Relaxed structures from a DFT study of Si on Mo's site in MoS2 (P63/mmc)

They can include metastable forms and reference structures, such as a clean host or a free molecule. Learned potentials proposed many of the starting structures, and made any amorphous part.

A periodic cell (Mo17S36Si), relaxed in r2SCAN+rVV10:
54
Lattice="9.5196 0 0 4.7598 8.2442 0 0 0 12.4361" pbc="T T T"
S 1.674 0.86 1.459
S 3.233 3.7 1.53
S 9.514 3.771 1.462
S 7.993 6.448 1.481
S 4.829 0.927 1.581
S 6.371 3.628 1.605
S 4.737 6.452 1.607
S 11.149 6.47 1.582
S 8.086 1.002 1.868
Si 9.893 2.048 2.816
Mo 3.219 1.87 3.072
Mo 4.783 4.592 3.133
Mo 11.161 4.599 3.072
Mo 7.901 4.687 3.076
Mo 6.42 7.244 3.074
Mo 9.512 7.325 3.13
Mo 6.29 1.817 3.248
Mo 12.649 7.284 3.252
S 1.464 0.924 4.482
S 9.466 3.556 4.484
S 4.665 0.906 4.715
S 3.177 3.667 4.658
S 6.385 3.697 4.698
S 11.045 6.332 4.715
S 4.807 6.427 4.699
S 7.954 6.426 4.712
S 7.767 0.817 4.845
S 3.175 1.836 7.767
S 6.35 1.837 7.766
S 9.527 1.836 7.768
S 4.765 4.583 7.769
S 7.942 4.582 7.769
S 11.11 4.58 7.768
S 6.352 7.335 7.769
S 9.527 7.334 7.768
S 12.698 7.329 7.767
Mo 1.595 0.924 9.325
Mo 4.769 0.925 9.321
Mo 7.941 0.922 9.317
Mo 3.183 3.671 9.322
Mo 6.356 3.67 9.322
Mo 9.529 3.669 9.325
Mo 4.769 6.419 9.322
Mo 7.943 6.42 9.321
Mo 11.117 6.418 9.32
S 3.182 1.837 10.876
S 6.354 1.833 10.877
S 9.521 1.833 10.876
S 4.768 4.584 10.877
S 7.936 4.583 10.874
S 11.115 4.585 10.875
S 6.351 7.33 10.874
S 9.529 7.333 10.873
S 12.698 7.335 10.876

A periodic cell (Mo17S36Si, atomic moments summing to 1.7 μB), relaxed in r2SCAN+rVV10:
54
Lattice="9.5196 0 0 4.7598 8.2442 0 0 0 12.4361" pbc="T T T"
S 1.666 0.874 1.454
S 3.227 3.696 1.538
S 9.525 3.758 1.456
S 7.985 6.443 1.522
S 4.834 0.929 1.577
S 6.36 3.631 1.609
S 4.735 6.439 1.609
S 11.153 6.473 1.578
S 8.104 1.013 1.868
Si 9.9 2.053 2.822
Mo 3.215 1.862 3.08
Mo 4.773 4.585 3.133
Mo 7.923 4.646 3.079
Mo 11.154 4.6 3.08
Mo 6.397 7.284 3.077
Mo 9.529 7.335 3.13
Mo 6.298 1.809 3.248
Mo 12.648 7.296 3.245
S 1.444 0.939 4.492
S 9.472 3.532 4.494
S 4.674 0.908 4.721
S 3.171 3.664 4.665
S 6.377 3.7 4.697
S 11.056 6.343 4.717
S 4.803 6.418 4.695
S 7.944 6.42 4.672
S 7.783 0.83 4.852
S 3.175 1.835 7.766
S 6.35 1.835 7.765
S 9.527 1.836 7.767
S 4.766 4.584 7.766
S 7.942 4.583 7.766
S 11.11 4.579 7.766
S 6.352 7.334 7.767
S 9.524 7.332 7.766
S 12.699 7.33 7.765
Mo 1.595 0.923 9.323
Mo 4.769 0.924 9.319
Mo 7.941 0.922 9.316
Mo 3.183 3.671 9.318
Mo 6.356 3.67 9.319
Mo 9.529 3.67 9.323
Mo 4.769 6.42 9.32
Mo 7.942 6.419 9.32
Mo 11.117 6.419 9.318
S 3.181 1.837 10.873
S 6.354 1.834 10.875
S 9.522 1.834 10.874
S 4.767 4.584 10.873
S 7.936 4.583 10.873
S 11.115 4.585 10.872
S 6.351 7.33 10.874
S 9.527 7.332 10.872
S 12.697 7.334 10.874

A periodic cell (Mo17S36Si, charge +2), relaxed in r2SCAN+rVV10:
54
Lattice="9.5196 0 0 4.7598 8.2442 0 0 0 12.4361" pbc="T T T"
S 7.833 0.839 1.425
S 1.677 0.851 1.44
S 4.759 0.876 1.532
S 4.767 6.321 1.534
S 3.134 3.67 1.637
S 6.418 3.676 1.646
S 11.08 6.344 1.6
S 7.963 6.356 1.607
S 9.499 3.525 1.845
Si 9.505 1.428 2.713
Mo 3.242 1.807 3.116
Mo 6.265 1.812 3.104
Mo 6.305 7.295 3.079
Mo 12.719 7.265 3.078
Mo 4.764 4.542 3.155
Mo 9.522 7.342 3.159
Mo 11.116 4.63 3.262
Mo 7.948 4.677 3.309
S 1.456 1.06 4.473
S 8.057 1.063 4.456
S 4.766 0.918 4.715
S 3.176 3.647 4.728
S 6.353 3.636 4.729
S 4.757 6.416 4.677
S 11.164 6.515 4.724
S 7.875 6.555 4.731
S 9.497 3.878 4.868
S 3.172 1.834 7.737
S 6.346 1.832 7.734
S 9.521 1.838 7.739
S 4.76 4.584 7.734
S 7.938 4.587 7.737
S 11.1 4.586 7.734
S 6.346 7.337 7.737
S 9.517 7.338 7.738
S 12.695 7.335 7.734
Mo 1.59 0.927 9.287
Mo 4.764 0.928 9.284
Mo 7.941 0.928 9.284
Mo 3.178 3.676 9.277
Mo 6.353 3.673 9.276
Mo 9.524 3.678 9.282
Mo 4.765 6.422 9.279
Mo 7.939 6.424 9.28
Mo 11.11 6.423 9.277
S 3.174 1.844 10.834
S 6.346 1.843 10.831
S 9.518 1.841 10.836
S 4.759 4.584 10.83
S 7.931 4.588 10.833
S 11.107 4.589 10.834
S 6.345 7.331 10.832
S 9.522 7.333 10.834
S 12.692 7.33 10.828

A periodic cell (Mo17S36Si, charge -2), relaxed in r2SCAN+rVV10:
54
Lattice="9.5196 0 0 4.7598 8.2442 0 0 0 12.4361" pbc="T T T"
S 4.766 0.907 1.504
S 6.349 3.673 1.549
S 7.95 6.423 1.534
S 11.1 6.425 1.51
S 1.546 0.928 1.618
S 7.974 0.938 1.623
S 9.512 3.626 1.616
S 3.163 3.659 1.551
S 4.768 6.406 1.551
Mo 3.232 1.816 3.096
Mo 6.276 1.832 3.096
Si 9.522 1.836 3.105
Mo 4.751 4.572 3.093
Mo 7.909 4.624 3.094
Mo 11.12 4.635 3.095
Mo 6.372 7.28 3.096
Mo 9.525 7.332 3.096
Mo 12.662 7.266 3.096
S 1.549 0.924 4.578
S 7.972 0.934 4.577
S 9.511 3.624 4.577
S 3.164 3.661 4.636
S 6.347 3.675 4.636
S 4.768 6.402 4.639
S 4.766 0.907 4.687
S 7.949 6.422 4.657
S 11.101 6.423 4.681
S 3.172 1.83 7.753
S 6.348 1.83 7.753
S 9.519 1.832 7.754
S 4.759 4.578 7.754
S 7.934 4.578 7.754
S 11.104 4.578 7.753
S 6.345 7.327 7.754
S 9.52 7.329 7.755
S 12.693 7.329 7.753
Mo 1.59 0.918 9.31
Mo 4.764 0.92 9.311
Mo 7.938 0.919 9.311
Mo 3.176 3.666 9.311
Mo 6.351 3.666 9.311
Mo 9.523 3.667 9.312
Mo 4.763 6.415 9.311
Mo 7.937 6.415 9.311
Mo 11.111 6.415 9.311
S 3.171 1.829 10.869
S 6.348 1.83 10.869
S 9.52 1.83 10.867
S 4.759 4.578 10.868
S 7.932 4.578 10.867
S 11.105 4.579 10.868
S 6.346 7.329 10.868
S 9.521 7.328 10.867
S 12.693 7.33 10.869

A periodic cell (Mo17S36Si, charge -1, atomic moments summing to 0.9 μB), relaxed in r2SCAN+rVV10:
54
Lattice="9.5196 0 0 4.7598 8.2442 0 0 0 12.4361" pbc="T T T"
S 4.755 0.909 1.515
S 3.175 3.667 1.544
S 6.355 3.671 1.547
S 7.959 6.425 1.516
S 11.093 6.412 1.513
S 1.547 0.919 1.61
S 7.962 0.929 1.612
S 9.506 3.628 1.61
S 4.769 6.419 1.55
Mo 3.222 1.84 3.095
Mo 6.271 1.833 3.095
Si 9.52 1.832 3.099
Mo 4.759 4.58 3.094
Mo 7.911 4.637 3.094
Mo 11.135 4.617 3.095
Mo 6.392 7.275 3.095
Mo 9.522 7.328 3.095
Mo 12.649 7.259 3.095
S 1.549 0.917 4.581
S 7.961 0.927 4.58
S 9.506 3.626 4.58
S 3.175 3.667 4.645
S 6.355 3.671 4.641
S 4.769 6.418 4.639
S 4.755 0.908 4.675
S 7.959 6.424 4.673
S 11.093 6.411 4.676
S 3.172 1.831 7.757
S 6.348 1.83 7.756
S 9.519 1.831 7.757
S 4.759 4.579 7.758
S 7.934 4.578 7.757
S 11.105 4.578 7.757
S 6.345 7.328 7.757
S 9.521 7.329 7.759
S 12.693 7.329 7.756
Mo 1.59 0.919 9.311
Mo 4.764 0.92 9.312
Mo 7.938 0.919 9.312
Mo 3.176 3.666 9.312
Mo 6.351 3.666 9.312
Mo 9.524 3.667 9.312
Mo 4.764 6.416 9.312
Mo 7.937 6.415 9.312
Mo 11.112 6.415 9.312
S 3.171 1.83 10.868
S 6.348 1.83 10.867
S 9.52 1.83 10.866
S 4.759 4.578 10.866
S 7.933 4.578 10.866
S 11.105 4.578 10.867
S 6.346 7.329 10.867
S 9.521 7.327 10.865
S 12.693 7.329 10.868

A periodic cell (Mo17S36Si, charge +1, atomic moments summing to 0.9 μB), relaxed in r2SCAN+rVV10:
54
Lattice="9.5196 0 0 4.7598 8.2442 0 0 0 12.4361" pbc="T T T"
S 1.669 0.841 1.435
S 7.856 0.853 1.427
S 4.76 0.89 1.541
S 4.76 6.333 1.526
S 3.132 3.676 1.629
S 6.392 3.687 1.63
S 7.969 6.349 1.593
S 11.08 6.357 1.585
S 9.512 3.507 1.841
Si 9.519 1.409 2.744
Mo 3.224 1.82 3.104
Mo 6.289 1.823 3.092
Mo 4.755 4.561 3.146
Mo 6.314 7.277 3.069
Mo 9.522 7.339 3.146
Mo 12.714 7.278 3.074
Mo 11.095 4.641 3.26
Mo 7.944 4.657 3.274
S 1.455 1.039 4.474
S 8.064 1.051 4.466
S 4.767 0.927 4.681
S 3.177 3.639 4.716
S 6.341 3.64 4.711
S 4.761 6.423 4.671
S 7.883 6.535 4.715
S 11.16 6.523 4.722
S 9.508 3.86 4.846
S 3.171 1.835 7.74
S 6.347 1.833 7.74
S 9.52 1.837 7.744
S 4.76 4.585 7.739
S 7.936 4.588 7.74
S 11.102 4.588 7.739
S 6.344 7.339 7.742
S 9.519 7.338 7.742
S 12.695 7.338 7.74
Mo 1.589 0.927 9.297
Mo 4.764 0.928 9.291
Mo 7.939 0.927 9.294
Mo 3.177 3.675 9.287
Mo 6.351 3.674 9.286
Mo 9.524 3.677 9.289
Mo 4.765 6.421 9.289
Mo 7.938 6.423 9.289
Mo 11.11 6.424 9.288
S 3.175 1.844 10.844
S 6.345 1.844 10.843
S 9.519 1.842 10.847
S 4.76 4.583 10.842
S 7.932 4.588 10.843
S 11.106 4.588 10.844
S 6.345 7.33 10.842
S 9.52 7.334 10.845
S 12.693 7.331 10.842

A periodic cell (Mo17S36Si, charge +1, atomic moments summing to 2.6 μB), relaxed in r2SCAN+rVV10:
54
Lattice="9.5196 0 0 4.7598 8.2442 0 0 0 12.4361" pbc="T T T"
S 1.67 0.882 1.462
S 9.531 3.757 1.463
S 7.979 6.442 1.52
S 4.841 0.923 1.578
S 6.359 3.634 1.613
S 3.218 3.687 1.551
S 4.738 6.432 1.613
S 11.155 6.479 1.582
S 8.097 1.008 1.862
Si 9.877 2.04 2.825
Mo 3.231 1.845 3.09
Mo 4.76 4.577 3.143
Mo 7.921 4.645 3.085
Mo 11.146 4.617 3.086
Mo 6.396 7.283 3.079
Mo 9.525 7.333 3.134
Mo 6.299 1.818 3.248
Mo 12.656 7.295 3.252
S 1.45 0.945 4.496
S 9.476 3.535 4.5
S 4.686 0.906 4.729
S 3.159 3.66 4.665
S 6.376 3.705 4.702
S 4.807 6.415 4.701
S 7.941 6.419 4.681
S 11.055 6.358 4.723
S 7.789 0.831 4.851
S 3.177 1.835 7.764
S 6.351 1.835 7.764
S 9.524 1.835 7.766
S 4.765 4.583 7.765
S 7.941 4.582 7.765
S 11.111 4.58 7.763
S 6.352 7.332 7.766
S 9.525 7.332 7.764
S 12.7 7.33 7.765
Mo 1.596 0.924 9.316
Mo 4.77 0.925 9.313
Mo 7.943 0.923 9.312
Mo 3.184 3.672 9.313
Mo 6.357 3.67 9.314
Mo 9.53 3.671 9.317
Mo 4.769 6.42 9.316
Mo 7.944 6.42 9.314
Mo 11.118 6.419 9.313
S 3.181 1.837 10.865
S 6.353 1.835 10.867
S 9.523 1.835 10.867
S 4.766 4.583 10.867
S 7.936 4.584 10.865
S 11.115 4.586 10.864
S 6.351 7.331 10.865
S 9.528 7.332 10.864
S 12.697 7.334 10.868

A periodic cell (Mo17S36Si, atomic moments summing to 1.7 μB), relaxed in r2SCAN+rVV10:
54
Lattice="9.5196 0 0 4.7598 8.2442 0 0 0 12.4361" pbc="T T T"
S 4.755 0.893 1.498
S 6.345 3.666 1.546
S 4.755 6.402 1.543
S 7.943 6.421 1.502
S 11.083 6.423 1.5
S 1.554 0.913 1.602
S 7.959 0.929 1.599
S 3.141 3.647 1.553
S 9.502 3.644 1.604
Mo 3.238 1.8 3.094
Mo 6.265 1.819 3.09
Si 9.517 1.832 3.096
Mo 4.739 4.563 3.092
Mo 7.885 4.646 3.095
Mo 11.113 4.652 3.096
Mo 6.371 7.252 3.092
Mo 9.512 7.326 3.093
Mo 12.646 7.26 3.091
S 1.556 0.909 4.588
S 7.96 0.928 4.58
S 3.143 3.649 4.636
S 9.502 3.644 4.589
S 6.342 3.662 4.639
S 4.753 6.404 4.639
S 4.76 0.893 4.689
S 7.941 6.422 4.684
S 11.087 6.427 4.686
S 3.171 1.836 7.762
S 6.346 1.835 7.762
S 9.517 1.837 7.763
S 4.757 4.584 7.764
S 7.931 4.583 7.763
S 11.103 4.584 7.762
S 6.343 7.333 7.763
S 9.518 7.334 7.765
S 12.691 7.334 7.763
Mo 1.589 0.924 9.316
Mo 4.763 0.926 9.316
Mo 7.936 0.925 9.316
Mo 3.174 3.672 9.316
Mo 6.349 3.672 9.316
Mo 9.522 3.672 9.315
Mo 4.762 6.421 9.316
Mo 7.935 6.42 9.316
Mo 11.11 6.42 9.316
S 3.169 1.836 10.87
S 6.346 1.835 10.871
S 9.518 1.837 10.868
S 4.756 4.583 10.868
S 7.931 4.583 10.868
S 11.103 4.583 10.869
S 6.343 7.333 10.869
S 9.519 7.332 10.867
S 12.69 7.334 10.87

A periodic cell (Mo17S36Si, charge -1, atomic moments summing to 0.9 μB), relaxed in r2SCAN+rVV10:
54
Lattice="9.5196 0 0 4.7598 8.2442 0 0 0 12.4361" pbc="T T T"
S 1.665 0.864 1.472
S 3.216 3.69 1.543
S 9.514 3.761 1.475
S 7.984 6.444 1.509
S 4.827 0.924 1.571
S 6.358 3.632 1.603
S 4.733 6.438 1.604
S 11.146 6.47 1.576
S 8.095 1.008 1.877
Si 9.887 2.044 2.856
Mo 3.222 1.848 3.081
Mo 4.773 4.586 3.128
Mo 11.142 4.612 3.081
Mo 7.909 4.658 3.08
Mo 6.4 7.266 3.079
Mo 9.519 7.33 3.129
Mo 6.293 1.825 3.228
Mo 12.659 7.284 3.232
S 1.475 0.927 4.501
S 9.474 3.562 4.503
S 4.692 0.907 4.719
S 3.171 3.665 4.653
S 6.377 3.704 4.687
S 4.808 6.416 4.689
S 7.95 6.425 4.686
S 11.059 6.355 4.716
S 7.792 0.831 4.836
S 3.176 1.836 7.765
S 6.352 1.836 7.759
S 9.526 1.837 7.765
S 4.765 4.583 7.766
S 7.941 4.582 7.767
S 11.11 4.58 7.766
S 6.352 7.333 7.767
S 9.524 7.332 7.765
S 12.699 7.332 7.759
Mo 1.596 0.924 9.323
Mo 4.771 0.925 9.318
Mo 7.942 0.923 9.314
Mo 3.183 3.671 9.32
Mo 6.356 3.67 9.32
Mo 9.53 3.671 9.324
Mo 4.769 6.42 9.32
Mo 7.943 6.42 9.322
Mo 11.118 6.42 9.317
S 3.181 1.835 10.875
S 6.354 1.832 10.873
S 9.522 1.833 10.874
S 4.766 4.583 10.875
S 7.936 4.582 10.874
S 11.114 4.585 10.874
S 6.351 7.331 10.875
S 9.529 7.333 10.872
S 12.697 7.335 10.873

A periodic cell (Mo17S36Si, charge -1, atomic moments summing to 0.9 μB), relaxed in r2SCAN+rVV10:
54
Lattice="9.5196 0 0 4.7598 8.2442 0 0 0 12.4361" pbc="T T T"
S 1.566 0.952 1.459
S 4.742 0.989 1.519
S 6.287 3.706 1.549
S 3.138 3.753 1.502
S 9.447 3.792 1.461
S 7.908 6.506 1.461
S 11.066 6.525 1.524
S 4.67 6.502 1.551
S 7.997 1.061 1.777
Si 9.74 2.065 2.86
Mo 3.153 1.917 3.042
Mo 7.835 4.727 3.039
Mo 11.074 4.678 3.042
Mo 6.332 7.329 3.039
Mo 4.702 4.654 3.08
Mo 9.446 7.395 3.08
Mo 6.22 1.892 3.165
Mo 12.588 7.351 3.167
S 1.408 0.998 4.464
S 9.408 3.631 4.467
S 3.103 3.733 4.612
S 6.301 3.76 4.638
S 4.726 6.484 4.638
S 7.88 6.49 4.649
S 7.756 0.917 4.745
S 4.63 0.975 4.669
S 10.995 6.43 4.665
S 3.167 1.836 7.725
S 6.343 1.837 7.723
S 9.518 1.836 7.725
S 4.757 4.583 7.727
S 7.933 4.582 7.725
S 11.102 4.581 7.725
S 6.343 7.334 7.727
S 9.517 7.334 7.726
S 12.69 7.332 7.722
Mo 1.586 0.923 9.283
Mo 4.761 0.925 9.28
Mo 7.933 0.923 9.276
Mo 3.173 3.671 9.28
Mo 6.347 3.67 9.282
Mo 9.52 3.67 9.283
Mo 4.759 6.419 9.281
Mo 7.934 6.419 9.281
Mo 11.108 6.419 9.278
S 3.172 1.836 10.836
S 6.348 1.833 10.838
S 9.514 1.834 10.835
S 4.758 4.584 10.837
S 7.929 4.583 10.835
S 11.105 4.585 10.835
S 6.342 7.332 10.835
S 9.52 7.333 10.834
S 12.689 7.335 10.835

A periodic cell (Mo17S36Si, charge -2), relaxed in r2SCAN+rVV10:
54
Lattice="9.5196 0 0 4.7598 8.2442 0 0 0 12.4361" pbc="T T T"
S 4.758 0.932 1.518
S 7.924 0.915 1.484
S 6.356 3.703 1.526
S 9.547 3.742 1.486
S 11.122 6.45 1.48
S 3.201 3.65 1.565
S 4.834 6.432 1.562
S 7.945 6.474 1.55
S 1.475 1.011 1.796
Si 9.28 2.003 2.9
Mo 6.318 1.857 3.059
Mo 4.778 4.591 3.094
Mo 7.945 4.628 3.059
Mo 11.153 4.661 3.062
Mo 9.563 7.347 3.092
Mo 12.691 7.279 3.058
Mo 3.257 1.827 3.161
Mo 6.404 7.303 3.172
S 8.074 0.95 4.486
S 9.586 3.572 4.491
S 3.184 3.697 4.646
S 6.387 3.688 4.625
S 1.708 0.868 4.749
S 4.847 0.92 4.687
S 4.773 6.417 4.65
S 8.019 6.39 4.66
S 11.143 6.441 4.66
S 3.171 1.834 7.734
S 6.346 1.835 7.74
S 9.516 1.837 7.74
S 4.757 4.582 7.739
S 7.931 4.58 7.742
S 11.101 4.584 7.741
S 6.343 7.331 7.735
S 9.518 7.333 7.741
S 12.69 7.335 7.74
Mo 1.589 0.922 9.29
Mo 4.761 0.924 9.296
Mo 7.936 0.925 9.299
Mo 3.174 3.669 9.297
Mo 6.347 3.671 9.297
Mo 9.521 3.671 9.3
Mo 4.762 6.419 9.296
Mo 7.934 6.42 9.295
Mo 11.108 6.42 9.298
S 3.167 1.832 10.853
S 6.343 1.835 10.855
S 9.521 1.833 10.853
S 4.755 4.583 10.854
S 7.928 4.584 10.853
S 11.105 4.583 10.854
S 6.343 7.334 10.851
S 9.516 7.332 10.852
S 12.692 7.333 10.853

A periodic cell (Mo37S76Si, atomic moments summing to 1.7 μB), relaxed in r2SCAN+rVV10:
114
Lattice="-11.1062 -8.2442 0 1.5866 -13.7404 0 -3.1732 -5.4962 12.4361" pbc="T T T"
S -7.848 -21.108 1.45
S -6.288 -18.288 1.514
S -9.512 -18.228 1.452
S -7.91 -15.537 1.536
S -7.89 -10.1 1.537
S -6.301 -7.328 1.537
S -0.004 -7.277 1.542
S -4.74 -15.554 1.575
S -1.578 -15.542 1.618
S -9.521 -12.808 1.567
S -6.332 -12.824 1.568
S -3.142 -12.828 1.617
S -11.147 -10.052 1.618
S -4.739 -10.08 1.577
S -1.584 -10.121 1.62
S -3.157 -7.334 1.571
S -4.737 -4.578 1.565
S -1.586 -4.563 1.577
S 0.155 -12.734 1.87
Si -9.134 -19.931 2.807
Mo -6.291 -20.115 3.059
Mo -7.871 -17.377 3.06
Mo -4.743 -17.399 3.113
Mo -9.507 -14.652 3.11
Mo -6.347 -14.651 3.123
Mo -11.105 -11.905 3.139
Mo -7.922 -11.907 3.118
Mo -4.768 -11.91 3.14
Mo -9.466 -9.212 3.085
Mo -6.337 -9.153 3.112
Mo -3.166 -9.158 3.141
Mo -0.016 -9.086 3.088
Mo -4.747 -6.416 3.119
Mo -1.581 -6.399 3.126
Mo -3.177 -3.671 3.14
Mo -3.185 -14.66 3.168
Mo -0.055 -14.691 3.256
Mo -1.644 -11.936 3.257
S -8.068 -21.032 4.479
S -9.554 -18.457 4.481
S -6.341 -18.32 4.648
S -3.179 -18.335 4.682
S -11.088 -15.555 4.676
S -7.934 -15.597 4.664
S -4.784 -15.588 4.692
S -1.645 -15.63 4.747
S -9.506 -12.827 4.676
S -6.361 -12.827 4.686
S -3.254 -12.842 4.748
S -11.067 -10.075 4.703
S -7.913 -10.07 4.673
S -4.764 -10.065 4.685
S -1.564 -10.042 4.706
S -6.363 -7.315 4.662
S -3.168 -7.32 4.687
S -1.582 -4.58 4.693
S -0.166 -12.919 4.855
S -11.107 -22.901 7.779
S -9.52 -20.151 7.779
S -6.349 -20.152 7.776
S -11.104 -17.406 7.779
S -7.935 -17.407 7.777
S -4.76 -17.404 7.779
S -1.585 -17.404 7.781
S -12.693 -14.657 7.779
S -9.519 -14.658 7.777
S -6.346 -14.657 7.781
S -3.174 -14.655 7.783
S -11.106 -11.908 7.777
S -7.931 -11.907 7.778
S -4.761 -11.906 7.783
S -1.59 -11.906 7.782
S -9.517 -9.155 7.775
S -6.345 -9.158 7.779
S -3.174 -9.16 7.781
S -4.76 -6.411 7.779
Mo -9.517 -23.815 9.33
Mo -11.107 -21.067 9.332
Mo -7.933 -21.066 9.334
Mo -12.693 -18.318 9.337
Mo -9.519 -18.321 9.336
Mo -6.347 -18.32 9.334
Mo -3.173 -18.32 9.334
Mo -11.105 -15.573 9.334
Mo -7.933 -15.574 9.334
Mo -4.761 -15.574 9.336
Mo -1.586 -15.572 9.336
Mo -12.691 -12.824 9.334
Mo -9.518 -12.824 9.331
Mo -6.347 -12.824 9.336
Mo -3.175 -12.822 9.338
Mo -7.932 -10.074 9.333
Mo -4.761 -10.073 9.338
Mo -6.347 -7.325 9.334
Mo -3.175 -7.327 9.335
S -11.102 -22.899 10.886
S -7.931 -22.899 10.887
S -12.692 -20.152 10.891
S -9.52 -20.153 10.89
S -6.347 -20.15 10.89
S -11.106 -17.404 10.891
S -7.932 -17.405 10.891
S -4.758 -17.407 10.892
S -1.587 -17.406 10.889
S -12.693 -14.658 10.888
S -9.519 -14.656 10.887
S -6.347 -14.657 10.891
S -3.175 -14.656 10.891
S -11.102 -11.906 10.885
S -7.933 -11.906 10.888
S -4.762 -11.907 10.892
S -6.348 -9.156 10.891
S -3.174 -9.157 10.893
S -4.761 -6.408 10.892

A periodic cell (Mo37S76Si, charge -2), relaxed in r2SCAN+rVV10:
114
Lattice="-11.1062 -8.2442 0 1.5866 -13.7404 0 -3.1732 -5.4962 12.4361" pbc="T T T"
S -7.936 -15.554 1.541
S -1.608 -15.585 1.543
S -6.348 -12.826 1.549
S -3.191 -12.837 1.542
S -7.917 -10.087 1.541
S -6.328 -7.342 1.542
S -0.002 -7.306 1.542
S -7.972 -21.047 1.638
S -9.521 -18.364 1.637
S -6.344 -18.32 1.559
S -4.77 -15.575 1.559
S -9.517 -12.818 1.56
S 0.037 -12.804 1.64
S -11.108 -10.083 1.56
S -4.757 -10.085 1.559
S -1.592 -10.074 1.56
S -3.166 -7.328 1.555
S -4.766 -4.591 1.555
S -1.595 -4.574 1.554
Si -9.521 -20.152 3.114
Mo -6.279 -20.146 3.11
Mo -7.894 -17.352 3.11
Mo -4.763 -17.41 3.11
Mo -9.521 -14.653 3.109
Mo -3.181 -14.661 3.11
Mo -0.028 -14.722 3.11
Mo -6.361 -14.646 3.11
Mo -11.112 -11.909 3.109
Mo -7.918 -11.906 3.11
Mo -4.766 -11.927 3.11
Mo -1.656 -11.901 3.11
Mo -9.494 -9.222 3.11
Mo -6.344 -9.166 3.11
Mo -3.173 -9.161 3.11
Mo -0.041 -9.106 3.109
Mo -4.754 -6.428 3.109
Mo -1.581 -6.4 3.109
Mo -3.192 -3.667 3.11
S -7.971 -21.048 4.584
S -9.521 -18.365 4.583
S 0.035 -12.805 4.583
S -6.344 -18.32 4.66
S -3.179 -18.332 4.664
S -7.937 -15.554 4.678
S -4.77 -15.575 4.66
S -1.609 -15.586 4.677
S -11.108 -15.55 4.677
S -9.517 -12.818 4.659
S -6.348 -12.826 4.67
S -3.192 -12.838 4.678
S -11.108 -10.083 4.659
S -7.917 -10.087 4.678
S -4.757 -10.085 4.66
S -1.592 -10.073 4.659
S -6.328 -7.342 4.677
S -3.165 -7.328 4.664
S -1.595 -4.574 4.664
S -11.105 -22.899 7.77
S -9.519 -20.152 7.77
S -6.346 -20.152 7.769
S -11.104 -17.404 7.768
S -7.933 -17.405 7.768
S -4.758 -17.403 7.772
S -1.585 -17.404 7.772
S -12.693 -14.655 7.773
S -9.52 -14.655 7.771
S -6.344 -14.656 7.772
S -3.172 -14.656 7.772
S -11.106 -11.908 7.773
S -7.933 -11.908 7.772
S -4.759 -11.908 7.771
S -1.584 -11.909 7.769
S -9.52 -9.158 7.769
S -6.345 -9.159 7.77
S -3.173 -9.159 7.771
S -4.758 -6.411 7.773
Mo -9.519 -23.816 9.328
Mo -11.105 -21.068 9.328
Mo -7.932 -21.067 9.326
Mo -12.692 -18.32 9.325
Mo -9.519 -18.32 9.326
Mo -6.345 -18.32 9.326
Mo -3.172 -18.319 9.329
Mo -11.106 -15.572 9.328
Mo -7.932 -15.572 9.326
Mo -4.758 -15.572 9.329
Mo -1.585 -15.572 9.328
Mo -12.692 -12.823 9.329
Mo -9.519 -12.824 9.329
Mo -6.346 -12.823 9.328
Mo -3.172 -12.824 9.328
Mo -7.932 -10.075 9.326
Mo -4.759 -10.075 9.327
Mo -6.345 -7.327 9.327
Mo -3.172 -7.327 9.33
S -11.106 -22.901 10.885
S -7.932 -22.899 10.883
S -12.692 -20.152 10.883
S -9.518 -20.152 10.883
S -6.346 -20.151 10.883
S -11.106 -17.405 10.882
S -7.932 -17.404 10.882
S -4.758 -17.405 10.886
S -1.586 -17.403 10.885
S -12.692 -14.655 10.887
S -9.519 -14.657 10.884
S -6.346 -14.656 10.884
S -3.17 -14.656 10.886
S -11.107 -11.908 10.886
S -7.932 -11.907 10.884
S -4.759 -11.908 10.884
S -6.346 -9.159 10.883
S -3.172 -9.161 10.884
S -4.76 -6.41 10.886
